Monoclinic Ta2W3Mo2 from first principles

The starting structure is a calculated one from the Alexandria database (agm003305660).

How was it computed?
Our DFT code relaxed the cell in r2SCAN, with our DFT code's soft PAW datasets, plane waves to 500 eV, Gaussian smearing of 0.1 eV. A copy was also relaxed with PBEsol (our DFT code), the machine-learned potential PET-OMat-S and the hybrid HSE06 (our DFT code).

Computing times, on virtual CPUs of a shared AMD EPYC server
Method | k-points | One run
r2SCAN (our DFT code) | 9×9×7 | 1.9 min on 1 CPU
r2SCAN (VASP) | 9×9×7 | not given
PBEsol (our DFT code) | 9×9×7 | 77 s on 1 CPU
r2SCAN-L (VASP) | 9×9×7 | not given
r2SCAN+SOC (our DFT code) | 9×9×7 | 79 s on 4 CPUs
HSE06 (our DFT code) | 9×9×7 | 77 s on 8 CPUs
PET-OMat-S | n/a | under 1 s on 1 CPU
One run is the wall time to compute the 7-atom cell from scratch, at fixed geometry with those k-points, plus any analysis of its bands, orbitals and charges, which differs between methods.

HSE06 tends to make a metal's bands too wide and its moments too large, so a GGA is often nearer to measurement. The density of states is a broadened average over interpolated bands, and can be 20% or more from the value at the Fermi level itself.

Where are the atoms?
The crystal is monoclinic (C2/m). Its primitive cell in JSON:
{"lattice_angstrom": [[4.7924, -2.2561, -0.003], [4.7924, 2.2561, -0.003], [-0.5555, 0.0, 5.2819]], "species": ["Mo", "Mo", "Ta", "Ta", "W", "W", "W"], "fractional": [[0.1414, 0.1414, 0.575], [0.8586, 0.8586, 0.425], [0.4266, 0.4266, 0.718], [0.5734, 0.5734, 0.282], [0.0, 0.0, 0.0], [0.2838, 0.2838, 0.1481], [0.7162, 0.7162, 0.8519]]}

What does the calculation predict?
Method | Formation energy (eV/atom) | Bulk modulus (GPa) | Density of states within 0.4 eV of E_F (states/eV per atom) | Shear modulus (GPa)
r2SCAN | −0.109 | n/a | 0.44 | n/a
PBEsol | −0.107 | 278 | 0.45 | 119
PET-OMat-S | −0.103 | 253 | n/a | 98
HSE06 | −0.115 | n/a | 0.37 | n/a

What is known of its stability?
At 0 K, PBEsol finds no imaginary vibration at the zone centre.